Relaxed structures: FePt3Ga

Films of FePt3Ga with (001) faces were cut to different thicknesses. Each has the bulk's composition, and bare surfaces. Indices refer to the conventional cell of the ordered crystal (C2/c). The in-plane lattice was held at the bulk's, and all atoms relaxed.

FePt3Ga (C2/c), spin-polarized, relaxed in PBEsol:
{"group": "C2/c", "cell": {"a": 4.509, "b": 14.485, "c": 4.51, "beta": 104.44}, "sites": [["Fe", "4e", 0, 0.1452, 0.75], ["Ga", "4e", 0, 0.3503, 0.75], ["Pt", "4e", 0, 0.056, 0.25], ["Pt", "4e", 0, 0.2483, 0.25], ["Pt", "4e", 0, 0.4392, 0.25]]}

The (001) surface of FePt3Ga (C2/c), 4.4 Å film, spin-polarized, relaxed in r2SCAN:
10
Lattice="4.4898 0 0 -2.2449 7.4212 0 0 0 15.1836" pbc="T T F"
Ga 0.56 5.21 6.218
Pt 2.805 3.797 6.279
Fe 0.56 2.415 6.644
Pt -1.685 6.55 6.568
Pt 2.805 1.097 6.734
Pt 0.56 6.324 8.449
Fe 2.805 5.006 8.539
Pt 0.56 0.871 8.615
Pt 0.56 3.624 8.905
Ga 2.805 2.212 8.965

The (001) surface of FePt3Ga (C2/c), 4.4 Å film, spin-polarized, relaxed in PBEsol:
10
Lattice="4.5085 0 0 -2.2542 7.2434 0 0 0 15.1836" pbc="T T F"
Ga 0.563 5.068 6.317
Pt 2.817 3.671 6.474
Pt -1.692 6.43 6.529
Pt 2.817 0.985 6.648
Fe 0.563 2.181 6.563
Pt 0.563 6.259 8.535
Fe 2.817 5.062 8.621
Pt 0.563 0.814 8.654
Pt 0.563 3.572 8.709
Ga 2.817 2.176 8.867

The (001) surface of FePt3Ga (C2/c), 6.6 Å film, spin-polarized, relaxed in r2SCAN:
15
Lattice="4.4898 0 0 -2.2449 7.4212 0 0 0 17.3672" pbc="T T F"
Fe 0.661 2.173 6.449
Ga 0.635 5.227 6.386
Pt 2.902 0.921 6.62
Pt 2.936 3.71 6.559
Pt -1.617 6.531 6.562
Pt 0.84 0.921 8.684
Ga 3.085 2.269 8.684
Pt 0.84 3.691 8.684
Fe -1.405 5.227 8.684
Pt 0.84 6.458 8.684
Pt 3.268 0.921 10.747
Pt 3.234 3.71 10.808
Pt -1.192 6.531 10.805
Fe 1.019 2.173 10.918
Ga 1.046 5.227 10.981

The (001) surface of FePt3Ga (C2/c), 6.6 Å film, spin-polarized, relaxed in PBEsol:
15
Lattice="4.5085 0 0 -2.2542 7.2434 0 0 0 17.3672" pbc="T T F"
Ga 0.459 5.102 6.394
Fe 0.486 2.083 6.485
Pt -1.813 6.44 6.52
Pt 2.725 0.886 6.578
Pt 2.805 3.637 6.589
Pt 0.844 0.819 8.684
Ga 3.098 2.179 8.684
Pt 0.844 3.582 8.684
Fe -1.41 5.161 8.684
Pt 0.844 6.317 8.684
Pt 3.471 0.886 10.789
Pt -1.117 3.637 10.779
Pt -1.008 6.44 10.847
Fe 1.202 2.083 10.882
Ga 1.228 5.102 10.974

The (001) surface of FePt3Ga (C2/c), 8.7 Å film, spin-polarized, relaxed in r2SCAN:
20
Lattice="4.4898 0 0 -2.2449 7.4212 0 0 0 19.5509" pbc="T T F"
Ga 0.553 5.256 6.357
Fe 0.611 2.164 6.455
Pt -1.708 6.535 6.542
Pt 2.843 0.915 6.617
Pt 2.902 3.702 6.582
Pt 0.858 3.688 8.648
Pt 0.854 0.879 8.682
Ga 3.113 2.236 8.712
Fe -1.347 5.246 8.675
Pt 0.881 6.472 8.682
Ga 1.373 5.185 10.839
Pt 3.605 0.949 10.868
Fe 1.343 2.176 10.876
Pt -0.862 3.733 10.903
Pt -0.858 6.543 10.868
Pt 1.642 6.507 12.933
Pt 1.704 0.886 13.009
Pt 1.584 3.719 12.969
Fe -0.614 5.257 13.096
Ga -0.557 2.165 13.194

The (001) surface of FePt3Ga (C2/c), 8.7 Å film, spin-polarized, relaxed in PBEsol:
20
Lattice="4.5085 0 0 -2.2542 7.2434 0 0 0 19.5509" pbc="T T F"
Ga 0.414 5.127 6.363
Fe 0.452 2.079 6.485
Pt -1.863 6.436 6.524
Pt 2.688 0.884 6.596
Pt 2.782 3.629 6.594
Pt 0.804 3.585 8.637
Pt 0.816 0.808 8.69
Ga 3.077 2.184 8.723
Fe -1.391 5.149 8.677
Pt 0.849 6.331 8.68
Ga 1.428 5.059 10.828
Pt 3.655 0.912 10.871
Fe 1.387 2.094 10.874
Pt -0.808 3.658 10.914
Pt -0.82 6.435 10.861
Pt 1.859 0.808 13.027
Pt 1.722 3.614 12.957
Pt 1.816 6.359 12.955
Fe -0.456 5.164 13.066
Ga -0.418 2.116 13.188
